Relaxed structures: YC2

Superlattices of YC2 and LaC2 were built with (001) interfaces. Each has n planes of Y and then n of La, and n was varied. Each stands free: its atoms and lattice relaxed, so the two kinds of layer share one in-plane lattice. The two pure crystals are given unstrained, in the same structure.

YC2 (I4/mmm), relaxed in PBEsol (VASP):
{"group": "I4/mmm", "cell": {"a": 3.624, "c": 6.149}, "sites": [["C", "4e", 0, 0, 0.3941], ["Y", "2a", 0, 0, 0]]}

YC2 (I4/mmm), relaxed in LDA (GPAW):
{"group": "I4/mmm", "cell": {"a": 3.579, "c": 6.102}, "sites": [["C", "4e", 0, 0, 0.3942], ["Y", "2a", 0, 0, 0]]}

YC2 (I4/mmm), relaxed in r2SCAN-L (VASP):
{"group": "I4/mmm", "cell": {"a": 3.662, "c": 6.176}, "sites": [["C", "4e", 0, 0, 0.3949], ["Y", "2a", 0, 0, 0]]}

LaYC4 (P4/mmm), 1 + 1 superlattice, relaxed in LDA (GPAW):
{"group": "P4/mmm", "cell": {"a": 3.733, "c": 6.309}, "sites": [["C", "2g", 0, 0, 0.3985], ["C", "2h", 0.5, 0.5, 0.1027], ["La", "1a", 0, 0, 0], ["Y", "1d", 0.5, 0.5, 0.5]]}

LaYC4 (P4/mmm), 1 + 1 superlattice, relaxed in r2SCAN-L (VASP):
{"group": "P4/mmm", "cell": {"a": 3.815, "c": 6.377}, "sites": [["C", "2g", 0, 0, 0.3991], ["C", "2h", 0.5, 0.5, 0.1021], ["La", "1a", 0, 0, 0], ["Y", "1d", 0.5, 0.5, 0.5]]}

LaYC4 (P4/nmm), 2 + 2 superlattice, relaxed in r2SCAN-L (VASP):
{"group": "P4/nmm", "origin": 2, "cell": {"a": 3.816, "c": 12.738}, "sites": [["C", "2c", 0.25, 0.25, 0.3326], ["C", "2c", 0.25, 0.25, 0.4341], ["C", "2c", 0.25, 0.25, 0.8168], ["C", "2c", 0.25, 0.25, 0.9186], ["La", "2c", 0.25, 0.25, 0.1258], ["Y", "2c", 0.25, 0.25, 0.6255]]}

LaC2 (I4/mmm), relaxed in PBEsol (VASP):
{"group": "I4/mmm", "cell": {"a": 3.89, "c": 6.529}, "sites": [["C", "4e", 0, 0, 0.4007], ["La", "2a", 0, 0, 0]]}

LaC2 (I4/mmm), relaxed in r2SCAN-L (VASP):
{"group": "I4/mmm", "cell": {"a": 3.937, "c": 6.561}, "sites": [["C", "4e", 0, 0, 0.4015], ["La", "2a", 0, 0, 0]]}
